TiFeAl (I4mm)

TiFeAl was modelled from MnFeAl (I4mm) by replacing Mn by Ti.

Structure relaxed by PBEsol in the program VASP. Relaxed separately: the machine-learned potential SevenNet-l3i5.

Computing times, on virtual CPUs of a shared Intel Xeon server
Method | k-points | One run
PBEsol (VASP) | 13×13×13 | 2.2 min on 1 CPU
SevenNet-l3i5 | n/a | under 1 s on 1 CPU
One run is the wall time to compute the 3-atom cell from scratch, at fixed geometry with those k-points, plus any analysis of its bands, orbitals and charges, which differs between methods.

The Fermi velocity is from interpolated bands, which at times puts it 10 to 20% too low. The density of states is a broadened average over interpolated bands, and can be 20% or more from the value at the Fermi level itself. Bulk TiFeAl was computed with parallel spins. At its relaxed geometry under PBEsol, the lower of two antiparallel starts ends about 20 meV per magnetic atom higher, and no other order was tried.

The crystal is tetragonal (I4mm). Its primitive cell in extended XYZ format, in Å:
3
Lattice="0 -2.9433 0 -2.9433 0 0 1.4716 -1.4716 -4.6181" pbc="T T T"
Al 0 -2.943 -2.845
Ti 0 -2.943 -0.091
Fe -1.472 -1.472 -1.43

Property | Method and value
Formation energy (eV/atom) | PBEsol gives −0.393, SevenNet-l3i5 gives −0.503
Spin moment per atom (μB) | PBEsol gives 0.28
Volume per atom (Å³) | PBEsol gives 13.34, SevenNet-l3i5 gives 13.34
Bulk modulus (GPa) | SevenNet-l3i5 gives 150
Density of states at E_F (states/eV per atom) | PBEsol gives 0.94
Mean Fermi velocity (10⁵ m/s) | PBEsol gives 1.6

It has no band gap in PBEsol, and the states at the Fermi level are mainly Ti d and Fe d. r2SCAN-L in the program VASP has no result, as it failed a test of convergence.

At 0 K, SevenNet-l3i5 finds no imaginary vibration in a supercell of 24 atoms.